Crystal record: CuAuHgSiSe4 (I-4)

This crystal was derived from Cu2HgSiSe4 (I-42m) by replacing 50% of the Cu by Au in an ordered pattern.

How was it computed?
We optimised the atoms and lattice with plane-wave r2SCAN in our DFT code, keeping the symmetry. For comparison we relaxed it with the hybrid HSE06 (our DFT code) and PBEsol (our DFT code).

Computing times, on virtual CPUs of a shared AMD EPYC server
Method | k-points | One run
r2SCAN (our DFT code) | 6×6×6 | 85 s on 1 CPU
r2SCAN (GPAW) | 6×6×6 | not given
PBEsol (our DFT code) | 6×6×6 | 47 s on 1 CPU
r2SCAN+D3(BJ) (GPAW) | 6×6×6 | not given
HSE06 (our DFT code) | 3×3×3 | 64 s on 1 CPU
HISS (our DFT code) | 3×3×3 | 83 s on 1 CPU
HSE06 (VASP) | 3×3×3 | not given
One run is the wall time to compute the 8-atom cell from scratch, at fixed geometry with those k-points, plus any analysis of its bands, orbitals and charges, which differs between methods. Semilocal runs correct the energies, forces and stresses of HSE06 (our DFT code), HISS (our DFT code) and HSE06 (VASP) for a coarse k-mesh, and a single run's time leaves them out.

Spin-orbit coupling is left out of the properties listed below, though the crystal holds Hg. The HSE06 k-mesh is coarse, which can put its gap about 0.1 eV off.

What does the calculation predict?
Property | r2SCAN | HSE06 | PBEsol
Band gap (eV) | 0.00 | 0.58 | 0.00
Formation energy (eV/atom) | −0.259 | −0.314 | −0.196
Volume per atom (Å³) | 23.91 | 24.02 | 23.40
Harmonic-mean electron mass (m_e) | n/a | 0.074 | n/a
Harmonic-mean hole mass (m_e) | n/a | 0.19 | n/a

It has no band gap in r2SCAN. The hybrid HISS in our DFT code disagrees on the band gap, giving 1.03 eV.

What is known of its stability?
At 0 K, r2SCAN finds a vibration that is very soft or unstable, though local-orbital PBEsol in the program CP2K finds no imaginary vibration at the zone centre.

Where are the atoms?
The crystal is tetragonal (I-4). Its primitive cell in POSCAR format:
CuAuHgSiSe4
1.0
2.9347 -2.9347 5.5529
-2.9347 2.9347 5.5529
-2.9347 -2.9347 -5.5529
Si Au Cu Se Hg
1 1 1 4 1
Direct
0.5 0.5 0
0.25 0.75 0.5
0.75 0.25 0.5
0.1387 0.5796 0.9712
0.4204 0.3916 0.5591
0.6084 0.1676 0.0288
0.8324 0.8613 0.4409
0 0 0

Si has 4 Se at 2.31 Å; Cu has 4 Se at 2.40 Å; Hg has 4 Se at 2.71 Å.